Crystal record: MnSnPb (Ima2)

MnSnPb was built from MnSn2 (I4/mcm) by replacing 50% of the Sn by Pb in an ordered pattern.

Method
We optimised the atoms and lattice with plane-wave PBEsol in VASP, keeping the symmetry. We then ran r2SCAN (VASP) and TASK (VASP) on the result. For comparison we relaxed it with the machine-learned potential MACE-MPA-0.

Computing times, on virtual CPUs of a shared AMD EPYC server
Method | k-points | One run
PBEsol (VASP) | 9×9×9 | not given
r2SCAN (VASP) | 9×9×9 | not given
TASK (VASP) | 9×9×9 | not given
MACE-MPA-0 | n/a | under 1 s on 1 CPU
PBEsol+DMFT (w2dynamics) | 8×8×8 | 6.3 min on 8 CPUs
One run is the wall time to compute the 6-atom cell from scratch, at fixed geometry with those k-points, plus any analysis of its bands, orbitals and charges, which differs between methods. DMFT's k-points and times are for primitive cells, which can have fewer atoms, and one run covers its bands and all the iterations of its loop.

The formation energy's elemental references include antiferromagnetic fcc Mn. TASK is a meta-GGA for band gaps, whose exchange depends strongly on the kinetic energy density, with LDA correlation. The density of states is a broadened average over interpolated bands, and can be 20% or more from the value at the Fermi level itself. Bulk MnSnPb was computed with parallel spins. At its relaxed geometry under PBEsol, one antiparallel start ends about 70 meV per magnetic atom higher, and no other order was tried.

Structure
The crystal is orthorhombic, Ima2 (No. 46), with a = 5.457 Å, b = 6.708 Å, c = 6.696 Å. Its sites are Mn 4a (0, 0, 0.244); Pb 4b (1/4, 0.338, 0.087); Sn 4b (1/4, 0.670, 0.419).

Properties
Property | Method and value
Formation energy (eV/atom) | PBEsol gives 0.137, MACE-MPA-0 gives 0.125
Spin moment per atom (μB) | PBEsol gives 0.84, r2SCAN gives 1.08, TASK gives 1.25
Volume per atom (Å³) | PBEsol gives 20.43, MACE-MPA-0 gives 22.61
Bulk modulus (GPa) | MACE-MPA-0 gives 46
Density of states within 0.4 eV of E_F (states/eV per atom) | PBEsol gives 0.69, r2SCAN gives 0.62, TASK gives 0.51

It has no band gap in PBEsol, and the states at the Fermi level are mainly Mn d. OFR2 in the program VASP has no result, as it failed a test of convergence. Dynamical mean-field theory (PBEsol+DMFT in w2dynamics; U = 6 eV and J = 0.76 eV on Mn d) describes the paramagnet at 600 K. Such results depend on U and J. The paramagnet is a bad metal, in which d electrons of Mn scatter too strongly to form quasiparticles, so it has no mass enhancement. It has unscreened d moments of up to 2.8 μB.

Stability
At 0 K, MACE-MPA-0 finds no imaginary vibration in a supercell of 48 atoms. In PBEsol it is unstable against its elements.